Relaxed structures: LaYNb2O8

One point defect at a time was put into LaYNb2O8: O vacancy (site 1 of 4); La interstitial. The perfect cell has 24 atoms. Its lattice was held, and the atoms relaxed.

A neutral O vacancy (site 1 of 4) in LaYNb2O8 (C2), 24-atom cell, relaxed in PBE (VASP):
23
Lattice="-0.1534 -5.6879 -3.8664 -0.1534 5.6879 -3.8664 7.3195 0 0.0073" pbc="T T T"
O 1.33 0.291 -7.532
O 3.467 -0.407 -5.953
Nb 1.555 1.179 -5.822
La 5.228 1.476 -5.781
O 7 -0.383 -5.62
O 3.84 -3.32 -5.378
O 0.172 2.345 -5.373
O 1.394 -2.221 -4.214
O 4.943 3.401 -4.138
Nb -0.115 -1.208 -3.898
Y -0.154 4.23 -3.897
Nb 3.446 4.472 -3.852
Y 3.573 -1.498 -3.838
O 5.141 0.365 -3.603
O 2.025 3.313 -3.569
O 5.697 -2.297 -3.517
O 3.144 -3.355 -2.298
O 6.827 2.404 -2.284
O 0.142 -0.41 -2.166
Nb 5.415 1.241 -1.92
La 1.743 1.463 -1.94
O 3.41 -0.423 -1.738
O 5.702 0.358 -0.25

A neutral La interstitial in LaYNb2O8 (C2), 24-atom cell, spin-polarized, relaxed in PBE (VASP):
25
Lattice="-0.1534 -5.6879 -3.8664 -0.1534 5.6879 -3.8664 7.3195 0 0.0073" pbc="T T T"
La 5.579 1.561 -6.053
O -0.196 -0.385 -5.755
O 3.419 -0.346 -5.788
Nb 1.497 1.107 -5.849
O 3.786 -3.432 -5.338
O 0.291 2.472 -5.341
O 4.85 3.437 -4.244
O 1.257 -2.278 -4.067
O 5.321 -5.487 -3.962
Y 3.506 -1.79 -3.863
Nb -0.153 -1.004 -3.866
O 1.437 0.388 -3.934
La 3.506 1.542 -3.863
Y -0.153 4.147 -3.866
Nb 3.506 4.795 -3.863
O 1.692 -5.487 -3.764
O 5.576 0.388 -3.792
O 5.756 -2.278 -3.658
O 2.163 3.437 -3.481
O 3.227 -3.432 -2.387
O 6.722 2.472 -2.384
O 7.209 -0.385 -1.97
O 3.593 -0.346 -1.937
Nb 5.516 1.107 -1.876
La 1.434 1.561 -1.673
